Relaxed structures: O

In pure O, every O atom was replaced by S or Se. Each began in the structure of O, and the atoms and the lattice relaxed within its symmetry.

O (P42/mnm), spin-polarized, relaxed in LDA (GPAW):
{"group": "P4_2/mnm", "cell": {"a": 4.228, "c": 3.341}, "sites": [["O", "4g", 0.1007, 0.1007, 0.5]]}

O (P42/mnm), spin-polarized, relaxed in SCAN+rVV10 (VASP):
{"group": "P4_2/mnm", "cell": {"a": 4.412, "c": 3.246}, "sites": [["O", "4g", 0.0981, 0.0981, 0.5]]}

O (P42/mnm), spin-polarized, relaxed in r2SCAN+rVV10 (VASP):
{"group": "P4_2/mnm", "cell": {"a": 4.393, "c": 3.261}, "sites": [["O", "4g", 0.0984, 0.0984, 0.5]]}

O (P42/mnm), spin-polarized, relaxed in HSE06+D3(BJ) (VASP) (doubtful: it relaxed to a cell whose proportions differ from the given one's by over 8%):
{"group": "P4_2/mnm", "cell": {"a": 4.513, "c": 3.772}, "sites": [["O", "4g", 0.0947, 0.0947, 0.5]]}

O (P42/mnm), spin-polarized, relaxed in vdW-DF-cx (SIESTA):
{"group": "P4_2/mnm", "cell": {"a": 4.4, "c": 3.515}, "sites": [["O", "4g", 0.0995, 0.0995, 0.5]]}

S (P42/mnm), unstable to distortion according to a learned potential, relaxed in rev-vdW-DF2 (VASP) (doubtful: the k-mesh, or the interpolation on it, may be too coarse):
{"group": "P4_2/mnm", "cell": {"a": 5.547, "c": 2.943}, "sites": [["S", "4g", 0.1209, 0.1209, 0.5]]}

S (P42/mnm), unstable to distortion according to a learned potential, relaxed in HSE06+D3(BJ) (VASP) (doubtful: differences from other cells or methods may come from unequal k-meshes, smearings or other settings):
{"group": "P4_2/mnm", "cell": {"a": 5.43, "c": 2.879}, "sites": [["S", "4g", 0.1212, 0.1212, 0.5]]}

S (P42/mnm), unstable to distortion according to a learned potential, relaxed in vdW-DF-cx (SIESTA) (doubtful: the k-mesh, or the interpolation on it, may be too coarse):
{"group": "P4_2/mnm", "cell": {"a": 5.449, "c": 2.95}, "sites": [["S", "4g", 0.1255, 0.1255, 0.5]]}

Se (P42/mnm), unstable to distortion according to a learned potential, relaxed in r2SCAN+D3(BJ) (VASP) (doubtful: the k-mesh, or the interpolation on it, may be too coarse):
{"group": "P4_2/mnm", "cell": {"a": 5.591, "c": 3.41}, "sites": [["Se", "4g", 0.1382, 0.1382, 0.5]]}

Se (P42/mnm), unstable to distortion according to a learned potential, relaxed in rev-vdW-DF2 (VASP) (doubtful: the k-mesh, or the interpolation on it, may be too coarse):
{"group": "P4_2/mnm", "cell": {"a": 5.457, "c": 3.384}, "sites": [["Se", "4g", 0.1458, 0.1458, 0.5]]}

Se (P42/mnm), unstable to distortion according to a learned potential, relaxed in SCAN+rVV10 (VASP) (doubtful: the k-mesh, or the interpolation on it, may be too coarse):
{"group": "P4_2/mnm", "cell": {"a": 5.593, "c": 3.415}, "sites": [["Se", "4g", 0.1386, 0.1386, 0.5]]}

Se (P42/mnm), unstable to distortion according to a learned potential, relaxed in r2SCAN+rVV10 (VASP) (doubtful: the k-mesh, or the interpolation on it, may be too coarse):
{"group": "P4_2/mnm", "cell": {"a": 5.593, "c": 3.414}, "sites": [["Se", "4g", 0.1384, 0.1384, 0.5]]}

Se (P42/mnm), unstable to distortion according to a learned potential, relaxed in vdW-DF-cx (SIESTA) (doubtful: the k-mesh, or the interpolation on it, may be too coarse):
{"group": "P4_2/mnm", "cell": {"a": 5.496, "c": 3.401}, "sites": [["Se", "4g", 0.1477, 0.1477, 0.5]]}
